Relaxed structures: NaF

One point defect at a time was put into NaF: Na vacancy; Li interstitial; H interstitial. The perfect cell has 32 atoms. Its lattice was held, and the atoms relaxed.

A neutral Na vacancy in NaF (Fm-3m), 32-atom cell, spin-polarized, relaxed in PBEsol (VASP):
{"group": "Im-3m", "cell": {"a": 9.258}, "sites": [["F", "8c", 0.25, 0.25, 0.25], ["F", "12d", 0, 0.25, 0.5], ["F", "12e", 0, 0, 0.2636], ["Na", "6b", 0, 0, 0.5], ["Na", "24h", 0, 0.2458, 0.2458]]}

A neutral Li interstitial in NaF (Fm-3m), 32-atom cell, relaxed in PBEsol (VASP):
{"group": "I-43m", "cell": {"a": 9.258}, "sites": [["F", "8c", 0.113, 0.113, 0.887], ["F", "24g", 0.119, 0.3713, 0.6287], ["Li", "2a", 0, 0, 0], ["Na", "8c", 0.1461, 0.1461, 0.1461], ["Na", "24g", 0.1206, 0.1206, 0.6258]]}

A neutral H interstitial in NaF (Fm-3m), 32-atom cell, spin-polarized, relaxed in PBEsol (VASP):
{"group": "I-43m", "cell": {"a": 9.258}, "sites": [["F", "8c", 0.1312, 0.1312, 0.8688], ["F", "24g", 0.1239, 0.3752, 0.6248], ["H", "2a", 0, 0, 0], ["Na", "8c", 0.1304, 0.1304, 0.1304], ["Na", "24g", 0.1237, 0.3752, 0.3752]]}
